Relaxed structures: Cu2GaAlO4

Biaxial strain was applied to Cu2GaAlO4 in the (10-10) plane. Positive strain is tensile. The atoms and the rest of the lattice relaxed, so that the only stress is the imposed one.

Cu2GaAlO4 (P-3m1), +1.2% biaxial strain in the (10-10) plane, relaxed in PBEsol:
{"group": "C2/m", "cell": {"a": 4.998, "b": 2.944, "c": 11.485, "beta": 90.03}, "sites": [["Al", "2a", 0, 0, 0], ["Cu", "4i", 0.1672, 0.5, 0.7535], ["Ga", "2c", 0, 0, 0.5], ["O", "4i", 0.1661, 0.5, 0.5912], ["O", "4i", 0.1668, 0.5, 0.9163]]}

Cu2GaAlO4 (P-3m1), +2.4% biaxial strain in the (10-10) plane, relaxed in PBEsol:
{"group": "C2/m", "cell": {"a": 4.96, "b": 2.979, "c": 11.621, "beta": 90.05}, "sites": [["Al", "2a", 0, 0, 0], ["Cu", "4i", 0.1678, 0.5, 0.7535], ["Ga", "2c", 0, 0, 0.5], ["O", "4i", 0.1657, 0.5, 0.5912], ["O", "4i", 0.1671, 0.5, 0.9162]]}

Cu2GaAlO4 (P-3m1), +3.6% biaxial strain in the (10-10) plane, relaxed in PBEsol:
{"group": "C2/m", "cell": {"a": 4.925, "b": 3.014, "c": 11.757, "beta": 90.07}, "sites": [["Al", "2a", 0, 0, 0], ["Cu", "4i", 0.1685, 0.5, 0.7534], ["Ga", "2c", 0, 0, 0.5], ["O", "4i", 0.1654, 0.5, 0.5912], ["O", "4i", 0.1674, 0.5, 0.9162]]}

Cu2GaAlO4 (P-3m1), +3.6% biaxial strain in the (10-10) plane, other dimensions held, relaxed in PBEsol:
{"group": "C2/m", "cell": {"a": 5.039, "b": 3.014, "c": 11.757, "beta": 90.0}, "sites": [["Al", "2a", 0, 0, 0], ["Cu", "4i", 0.1685, 0.5, 0.2467], ["Ga", "2c", 0, 0, 0.5], ["O", "4i", 0.1665, 0.5, 0.4094], ["O", "4i", 0.168, 0.5, 0.0834]]}
